Relaxed structures: Cd2ZnS2Se

Films of Cd2ZnS2Se with (100) faces were cut to different thicknesses. Each has the bulk's composition, and bare surfaces. Indices refer to the conventional cell of the ordered crystal (I-4m2). The in-plane lattice was held at the bulk's, and all atoms relaxed.

The (100) surface of Cd2ZnS2Se (I-4m2), 4.1 Å film, relaxed in PBEsol (GPAW):
12
Lattice="4.0436 0 0 0 17.4009 0 0 0 15.0253" pbc="T T F"
Se 0 13.333 5.405
Cd 2.022 14.393 6.561
S 0 7.351 6.687
S 0 1.719 6.981
Cd 0 11.39 7.057
Zn 2.022 8.366 7.159
Zn 0 17.067 7.867
Cd 2.022 2.69 7.969
S 2.022 10.42 8.044
S 2.022 16.051 8.339
Cd 0 5.693 8.464
Se 2.022 4.632 9.621
